Relaxed structures: Hf2MoZn2

In Hf2MoZn2, one Mo atom in 7 was replaced by Ti or W. All runs used one cell of 35 atoms, in which the atoms and the lattice relaxed.

Hf2MoZn2 (started in Cmmm), relaxed in PBEsol:
{"group": "C2/m", "cell": {"a": 3.632, "b": 14.256, "c": 3.337, "beta": 90.03}, "sites": [["Hf", "4g", 0, 0.1063, 0], ["Mo", "2d", 0, 0.5, 0.5], ["Zn", "4h", 0, 0.3034, 0.5]]}

Hf2MoZn2 (started in Cmmm), relaxed in HSE06:
{"group": "C2/m", "cell": {"a": 3.651, "b": 14.636, "c": 3.384, "beta": 90.02}, "sites": [["Hf", "4g", 0, 0.1031, 0], ["Mo", "2d", 0, 0.5, 0.5], ["Zn", "4h", 0, 0.3038, 0.5]]}

Ti substituting for Mo in Hf2MoZn2 (Cmmm), 1 in 7, relaxed in r2SCAN:
{"group": "C2/m", "cell": {"a": 13.034, "b": 14.301, "c": 8.182, "beta": 125.59}, "sites": [["Hf", "4g", 0, 0.1092, 0], ["Hf", "8j", 0.0664, 0.3906, 0.8665], ["Hf", "8j", 0.1448, 0.1067, 0.7149], ["Hf", "8j", 0.2216, 0.3905, 0.5686], ["Mo", "4i", 0.0649, 0, 0.3499], ["Mo", "4i", 0.1449, 0.5, 0.2164], ["Mo", "4i", 0.2271, 0, 0.0915], ["Ti", "2d", 0, 0.5, 0.5], ["Zn", "4h", 0, 0.309, 0.5], ["Zn", "8j", 0.0648, 0.1999, 0.3555], ["Zn", "8j", 0.1487, 0.2961, 0.2204], ["Zn", "8j", 0.2216, 0.1949, 0.0774]]}

Ti substituting for Mo in Hf2MoZn2 (Cmmm), 1 in 7, relaxed in PBEsol:
{"group": "C2/m", "cell": {"a": 12.957, "b": 14.187, "c": 8.137, "beta": 125.96}, "sites": [["Hf", "4g", 0, 0.1092, 0], ["Hf", "8j", 0.0663, 0.3908, 0.8658], ["Hf", "8j", 0.1448, 0.1067, 0.7153], ["Hf", "8j", 0.2213, 0.3908, 0.5686], ["Mo", "4i", 0.0657, 0, 0.351], ["Mo", "4i", 0.1449, 0.5, 0.216], ["Mo", "4i", 0.2252, 0, 0.089], ["Ti", "2d", 0, 0.5, 0.5], ["Zn", "4h", 0, 0.309, 0.5], ["Zn", "8j", 0.0653, 0.1997, 0.3561], ["Zn", "8j", 0.1484, 0.2964, 0.2198], ["Zn", "8j", 0.222, 0.1947, 0.078]]}

Ti substituting for Mo in Hf2MoZn2 (Cmmm), 1 in 7, relaxed in HSE06:
{"group": "C2/m", "cell": {"a": 13.053, "b": 14.545, "c": 8.188, "beta": 125.58}, "sites": [["Hf", "4g", 0, 0.1066, 0], ["Hf", "8j", 0.0656, 0.3931, 0.867], ["Hf", "8j", 0.1451, 0.1042, 0.714], ["Hf", "8j", 0.2218, 0.3928, 0.5677], ["Mo", "4i", 0.0635, 0, 0.3481], ["Mo", "4i", 0.1455, 0.5, 0.2164], ["Mo", "4i", 0.2316, 0, 0.0973], ["Ti", "2d", 0, 0.5, 0.5], ["Zn", "4h", 0, 0.3098, 0.5], ["Zn", "8j", 0.0635, 0.1994, 0.3543], ["Zn", "8j", 0.1504, 0.2953, 0.2221], ["Zn", "8j", 0.2233, 0.1938, 0.0787]]}

W substituting for Mo in Hf2MoZn2 (Cmmm), 1 in 7, relaxed in r2SCAN:
{"group": "C2/m", "cell": {"a": 12.889, "b": 14.347, "c": 8.063, "beta": 123.79}, "sites": [["Hf", "4g", 0, 0.1064, 0], ["Hf", "8j", 0.0713, 0.3935, 0.8581], ["Hf", "8j", 0.143, 0.1063, 0.7142], ["Hf", "8j", 0.215, 0.3935, 0.5715], ["Mo", "4i", 0.0711, 0, 0.357], ["Mo", "4i", 0.1428, 0.5, 0.2149], ["Mo", "4i", 0.2147, 0, 0.072], ["W", "2d", 0, 0.5, 0.5], ["Zn", "4h", 0, 0.3043, 0.5], ["Zn", "8j", 0.0706, 0.1974, 0.357], ["Zn", "8j", 0.1432, 0.3026, 0.2149], ["Zn", "8j", 0.2143, 0.1969, 0.0711]]}

W substituting for Mo in Hf2MoZn2 (Cmmm), 1 in 7, relaxed in PBEsol:
{"group": "C2/m", "cell": {"a": 12.794, "b": 14.239, "c": 8.002, "beta": 123.91}, "sites": [["Hf", "4g", 0, 0.1065, 0], ["Hf", "8j", 0.0713, 0.3934, 0.8581], ["Hf", "8j", 0.1429, 0.1064, 0.7141], ["Hf", "8j", 0.215, 0.3934, 0.5716], ["Mo", "4i", 0.0711, 0, 0.357], ["Mo", "4i", 0.1428, 0.5, 0.2149], ["Mo", "4i", 0.2147, 0, 0.0719], ["W", "2d", 0, 0.5, 0.5], ["Zn", "4h", 0, 0.3044, 0.5], ["Zn", "8j", 0.0706, 0.197, 0.3569], ["Zn", "8j", 0.1434, 0.3029, 0.215], ["Zn", "8j", 0.2142, 0.1965, 0.071]]}

W substituting for Mo in Hf2MoZn2 (Cmmm), 1 in 7, relaxed in HSE06:
{"group": "C2/m", "cell": {"a": 12.896, "b": 14.594, "c": 8.06, "beta": 123.48}, "sites": [["Hf", "4g", 0, 0.1034, 0], ["Hf", "8j", 0.0713, 0.3966, 0.8585], ["Hf", "8j", 0.143, 0.1033, 0.7142], ["Hf", "8j", 0.2154, 0.3965, 0.5716], ["Mo", "4i", 0.0711, 0, 0.3571], ["Mo", "4i", 0.1429, 0.5, 0.2148], ["Mo", "4i", 0.2146, 0, 0.0718], ["W", "2d", 0, 0.5, 0.5], ["Zn", "4h", 0, 0.3056, 0.5], ["Zn", "8j", 0.0703, 0.1967, 0.3569], ["Zn", "8j", 0.1434, 0.3033, 0.215], ["Zn", "8j", 0.2143, 0.196, 0.0711]]}
